Relaxed structures: MgHgS2

In MgHgS2, a fraction x of the Hg atoms was replaced by Cd. Every composition used one cell of 8 atoms with 2 of these sites, and the atoms and the lattice relaxed.

MgHgS2 (I-42d), relaxed in GAM (VASP):
{"group": "I-42d", "cell": {"a": 5.866, "c": 11.764}, "sites": [["Hg", "4b", 0, 0, 0.5], ["Mg", "4a", 0, 0, 0], ["S", "8d", 0.2249, 0.75, 0.125]]}

MgHgS2 (I-42d), relaxed in r2SCANh (our DFT code):
{"group": "I-42d", "cell": {"a": 5.761, "c": 11.614}, "sites": [["Hg", "4b", 0, 0, 0.5], ["Mg", "4a", 0, 0, 0], ["S", "8d", 0.2323, 0.75, 0.125]]}

MgHgS2 (I-42d), relaxed in AM05 (SIESTA):
{"group": "I-42d", "cell": {"a": 5.761, "c": 11.781}, "sites": [["Hg", "4b", 0, 0, 0.5], ["Mg", "4a", 0, 0, 0], ["S", "8d", 0.2353, 0.75, 0.125]]}

MgCdS2 (I-42d), relaxed in GAM (VASP):
{"group": "I-42d", "cell": {"a": 5.834, "c": 11.659}, "sites": [["Cd", "4b", 0, 0, 0.5], ["Mg", "4a", 0, 0, 0], ["S", "8d", 0.2297, 0.75, 0.125]]}

MgCdS2 (I-42d), relaxed in r2SCANh (our DFT code):
{"group": "I-42d", "cell": {"a": 5.756, "c": 11.527}, "sites": [["Cd", "4b", 0, 0, 0.5], ["Mg", "4a", 0, 0, 0], ["S", "8d", 0.2353, 0.75, 0.125]]}

MgCdS2 (I-42d), relaxed in AM05 (SIESTA):
{"group": "I-42d", "cell": {"a": 5.771, "c": 11.612}, "sites": [["Cd", "4b", 0, 0, 0.5], ["Mg", "4a", 0, 0, 0], ["S", "8d", 0.2393, 0.75, 0.125]]}
